Relaxed structures: FeCo2Ge

Biaxial strain was applied to FeCo2Ge in the (110) plane. Positive strain is tensile. The atoms and the rest of the lattice relaxed, so that the only stress is the imposed one.

FeCo2Ge (Fm-3m), spin-polarized, relaxed in SOGGA (VASP):
{"group": "Fm-3m", "cell": {"a": 5.633}, "sites": [["Co", "8c", 0.25, 0.25, 0.25], ["Fe", "4a", 0, 0, 0], ["Ge", "4b", 0, 0, 0.5]]}

FeCo2Ge (Fm-3m), -1% biaxial strain in the (110) plane, spin-polarized, relaxed in r2SCAN (VASP):
{"group": "Immm", "cell": {"a": 3.992, "b": 4.061, "c": 5.645}, "sites": [["Co", "4j", 0, 0.5, 0.2499], ["Fe", "2a", 0, 0, 0], ["Ge", "2c", 0, 0, 0.5]]}

FeCo2Ge (Fm-3m), -1% biaxial strain in the (110) plane, spin-polarized, relaxed in PBEsol (Quantum ESPRESSO):
{"group": "Immm", "cell": {"a": 3.957, "b": 4.03, "c": 5.596}, "sites": [["Co", "4j", 0, 0.5, 0.2502], ["Fe", "2a", 0, 0, 0], ["Ge", "2c", 0, 0, 0.5]]}

FeCo2Ge (Fm-3m), -1% biaxial strain in the (110) plane, spin-polarized, relaxed in SOGGA (VASP):
{"group": "Immm", "cell": {"a": 3.943, "b": 4.016, "c": 5.577}, "sites": [["Co", "4j", 0, 0.5, 0.2502], ["Fe", "2a", 0, 0, 0], ["Ge", "2c", 0, 0, 0.5]]}

FeCo2Ge (Fm-3m), -2% biaxial strain in the (110) plane, spin-polarized, relaxed in r2SCAN (VASP):
{"group": "Immm", "cell": {"a": 3.951, "b": 4.09, "c": 5.588}, "sites": [["Co", "4j", 0, 0.5, 0.2498], ["Fe", "2a", 0, 0, 0], ["Ge", "2c", 0, 0, 0.5]]}

FeCo2Ge (Fm-3m), -2% biaxial strain in the (110) plane, spin-polarized, relaxed in PBEsol (Quantum ESPRESSO):
{"group": "Immm", "cell": {"a": 3.917, "b": 4.064, "c": 5.539}, "sites": [["Co", "4j", 0, 0.5, 0.2504], ["Fe", "2a", 0, 0, 0], ["Ge", "2c", 0, 0, 0.5]]}

FeCo2Ge (Fm-3m), -2% biaxial strain in the (110) plane, spin-polarized, relaxed in SOGGA (VASP):
{"group": "Immm", "cell": {"a": 3.903, "b": 4.049, "c": 5.52}, "sites": [["Co", "4j", 0, 0.5, 0.2506], ["Fe", "2a", 0, 0, 0], ["Ge", "2c", 0, 0, 0.5]]}

FeCo2Ge (Fm-3m), -3% biaxial strain in the (110) plane, spin-polarized, relaxed in r2SCAN (VASP):
{"group": "Immm", "cell": {"a": 3.911, "b": 4.119, "c": 5.531}, "sites": [["Co", "4j", 0, 0.5, 0.2498], ["Fe", "2a", 0, 0, 0], ["Ge", "2c", 0, 0, 0.5]]}

FeCo2Ge (Fm-3m), -3% biaxial strain in the (110) plane, spin-polarized, relaxed in PBEsol (Quantum ESPRESSO):
{"group": "Immm", "cell": {"a": 3.877, "b": 4.099, "c": 5.483}, "sites": [["Co", "4j", 0, 0.5, 0.2507], ["Fe", "2a", 0, 0, 0], ["Ge", "2c", 0, 0, 0.5]]}

FeCo2Ge (Fm-3m), -3% biaxial strain in the (110) plane, spin-polarized, relaxed in SOGGA (VASP):
{"group": "Immm", "cell": {"a": 3.864, "b": 4.084, "c": 5.464}, "sites": [["Co", "4j", 0, 0.5, 0.2508], ["Fe", "2a", 0, 0, 0], ["Ge", "2c", 0, 0, 0.5]]}

FeCo2Ge (Fm-3m), -3% biaxial strain in the (110) plane, other dimensions held, spin-polarized, relaxed in r2SCAN (VASP):
{"group": "Immm", "cell": {"a": 3.911, "b": 4.032, "c": 5.531}, "sites": [["Co", "4j", 0, 0.5, 0.2499], ["Fe", "2a", 0, 0, 0], ["Ge", "2c", 0, 0, 0.5]]}

FeCo2Ge (Fm-3m), -3% biaxial strain in the (110) plane, other dimensions held, spin-polarized, relaxed in PBEsol (Quantum ESPRESSO):
{"group": "Immm", "cell": {"a": 3.877, "b": 3.997, "c": 5.483}, "sites": [["Co", "4j", 0, 0.5, 0.2504], ["Fe", "2a", 0, 0, 0], ["Ge", "2c", 0, 0, 0.5]]}

FeCo2Ge (Fm-3m), -3% biaxial strain in the (110) plane, other dimensions held, spin-polarized, relaxed in SOGGA (VASP):
{"group": "Immm", "cell": {"a": 3.864, "b": 3.983, "c": 5.464}, "sites": [["Co", "4j", 0, 0.5, 0.2505], ["Fe", "2a", 0, 0, 0], ["Ge", "2c", 0, 0, 0.5]]}
